Magnetic moments of Bi3NiO6 (P31c)

The starting structure is that of Bi2O3 (P31c), with the Bi on one of its sites replaced by Ni.

VASP relaxed the atoms and the lattice in PBE+U, with PBE PAW potentials (O, Ni_pv, Bi), a 520 eV cutoff, Gaussian smearing of 0.05 eV, U = 6.2 eV on Ni d and 4×4×4 k-points along the computed cell's own vectors. r2SCAN was run once at that geometry, with no U, from the same starting spins. The spins are collinear and spin–orbit coupling is left out, so no moment has an orbital part. An atom's moment is the part within a sphere round it, so the atoms' moments needn't add up to the cell's. In a test, such moments on V to Ni lay typically 0.2 to 0.4 μB from measured ordered moments. In a test, a search of spin orders like the one below ended with antiparallel spins for three in four known antiferromagnets, and with parallel ones for seven in eight ferromagnets.

Computing times, on virtual CPUs of a shared Intel Xeon server
Method | k-points | Work | Runs | Total CPU time
PBE+U (VASP) | 4×4×4 | 1 cell of 20 atoms, relaxed | 8 | 3.7 h
r2SCAN (VASP) | 4×4×4 | 1 cell of 20 atoms, fixed geometry | 1 | 39 min
A total includes any relaxation, mostly from another method's geometry, and further runs for band edges, spin states, other properties or references, whose cells and meshes can differ.

A machine-learned potential finds that the relaxed structure, once disturbed, distorts and gains about 94 meV per atom or more. In a metal, r2SCAN tends to overstate moments. The PBE+U formation energy is against the pure elements, each relaxed by the same method but with no U on Ni. It includes the fitted corrections of Wang et al. (2021) that the Materials Project uses: −0.687 eV for each O and −2.541 eV for each Ni. In a test on known compounds, such values lay typically 0.05 eV per atom from measured enthalpies, and over 0.18 in one case of ten. It doesn't show whether the crystal is stable against other compounds.

The crystal is trigonal (P31c). Its 20-atom cell in POSCAR format:
Bi3NiO6
1.0
7.8219 0 0
-3.911 6.774 0
0 0 6.1709
O Ni Bi
12 2 6
Direct
0.5173 0.5995 0.4551
0.4005 0.9177 0.4551
0.0823 0.4827 0.4551
0.4827 0.0823 0.9551
0.5995 0.5173 0.9551
0.9177 0.4005 0.9551
0.2547 0.1462 0.6245
0.8538 0.1085 0.6245
0.8915 0.7453 0.6245
0.7453 0.8915 0.1245
0.1462 0.2547 0.1245
0.1085 0.8538 0.1245
0.6667 0.3333 0.8305
0.3333 0.6667 0.3305
0.6613 0.7912 0.7525
0.2088 0.8701 0.7525
0.1299 0.3387 0.7525
0.3387 0.1299 0.2525
0.7912 0.6613 0.2525
0.8701 0.2088 0.2525

Spin moments in μB, in the same order of atoms:
PBE+U: 0.18 0.18 0.18 0.18 0.18 0.18 0.10 0.10 0.10 0.10 0.10 0.10 1.76 1.76 0.05 0.05 0.05 0.05 0.05 0.05
r2SCAN: 0.25 0.25 0.25 0.25 0.25 0.25 0.10 0.10 0.10 0.10 0.10 0.10 1.67 1.67 0.03 0.03 0.03 0.03 0.03 0.03

Net spin moment of the 20-atom cell: PBE+U gives 5.93 μB, r2SCAN gives 6.00 μB
Formation energy: PBE+U gives −1.294 eV/atom
Volume: PBE+U gives 16.35 Å³ per atom

In PBE+U the state given has parallel spins, and no gap or one of under 0.1 eV. Its spins started with sizes of 1 μB on Ni. The crystal was first relaxed from a start with parallel spins, and one other pattern of signs was then tried at that geometry. The first state is the one given. The other had antiparallel spins that cancel, and lay 8 meV per atom of Ni above it. So small a difference leaves the true order open. The relaxation kept the symmetry of the atoms and their starting spins. Any distortions of under 0.02 Å were then averaged out.